Sb2S5 (Fdd2)

Sb2S5 was built from As2Se5 (Fdd2) by replacing As by Sb, then replacing Se by S.

Method
Our DFT code relaxed the cell in PBEsol, with our DFT code's soft PAW datasets, plane waves to 420 eV, Gaussian smearing of 0.02 eV. That geometry also served for G0W0@PBEsol (VASP).

Computing times, on virtual CPUs of a shared Intel Xeon server
Method | k-points | One run
PBEsol (our DFT code) | 5×5×5 | 3.1 min on 1 CPU
TM (VASP) | 5×5×5 | not given
HSE06 (VASP) | 3×3×3 | not given
G0W0@PBEsol (VASP) | 2×2×2 | not given
evGW0@r2SCAN (VASP) | 2×2×2 | not given
One run is the wall time to compute the 14-atom cell from scratch, at fixed geometry with those k-points, plus any analysis of its bands, orbitals and charges, which differs between methods. Semilocal runs correct the energies, forces and stresses of HSE06 (VASP) for a coarse k-mesh, and a single run's time leaves them out.

The G0W0@PBEsol k-mesh misses a band edge, which was reached by a step of 0.31 eV along the PBEsol bands. Spin-orbit coupling is left out of the properties listed below, though the crystal holds Sb. The formation energy's elemental references include the S8 molecule.

Properties
Property | PBEsol | G0W0@PBEsol
Band gap (eV) | 1.94 | 3.04
Formation energy (eV/atom) | −0.091 | n/a
Volume per atom (Å³) | 36.09 | n/a
Bulk modulus (GPa) | 6 | n/a

In PBEsol the gap is indirect; the valence edge is mainly S p; the conduction edge is mainly Sb p and S p. The self-consistent evGW0@r2SCAN in the program VASP gives a band gap of 3.47 eV. Local-orbital BLYP in the program SIESTA disagrees on the volume per atom, giving 41.31 Å³. r2SCAN in our DFT code has no result, as its relaxation didn't settle in 14 steps. The hybrid r2SCAN0 in our DFT code has no result, as its relaxation didn't settle in 14 steps.

Stability
At 0 K, PBEsol finds a vibration that is very soft or unstable.

Structure
The crystal is orthorhombic (Fdd2). Its primitive cell in extended XYZ format, in Å:
14
Lattice="6.1402 0 2.8763 6.1402 0 -2.8763 0 14.3028 2.8763" pbc="T T T"
Sb 5.704 11.03 -0.207
Sb 6.576 3.273 2.669
Sb 3.506 3.879 1.231
Sb 2.634 10.424 1.231
S 6.14 0 1.25
S 9.21 7.151 2.688
S 4.691 11.575 1.959
S 7.589 2.728 -0.917
S 10.659 4.423 0.521
S 7.761 9.879 0.521
S 2.02 5.87 1.04
S 4.12 8.432 1.04
S 1.05 13.022 2.478
S 5.09 1.281 2.478